Relaxed structures: SnPtSe4

Biaxial strain was applied to a sheet of SnPtSe4 in its plane. Positive strain is tensile. Only the atoms relaxed in the strained cells.

A sheet of SnPtSe4, -2% biaxial strain in its plane, relaxed in PBEsol:
6
Lattice="6.3611 0 0 0 3.6809 0 0 0 16.0592" pbc="T T F"
Se 5.159 1.84 6.497
Se 2.253 0 6.621
Sn 0 0 8.03
Pt 3.181 1.84 8.03
Se 4.108 0 9.438
Se 1.202 1.84 9.562

A sheet of SnPtSe4, -1% biaxial strain in its plane, relaxed in PBEsol:
6
Lattice="6.426 0 0 0 3.7184 0 0 0 16.0592" pbc="T T F"
Se 5.208 1.859 6.514
Se 2.28 0 6.639
Sn 0 0 8.03
Pt 3.213 1.859 8.03
Se 4.146 0 9.421
Se 1.218 1.859 9.545
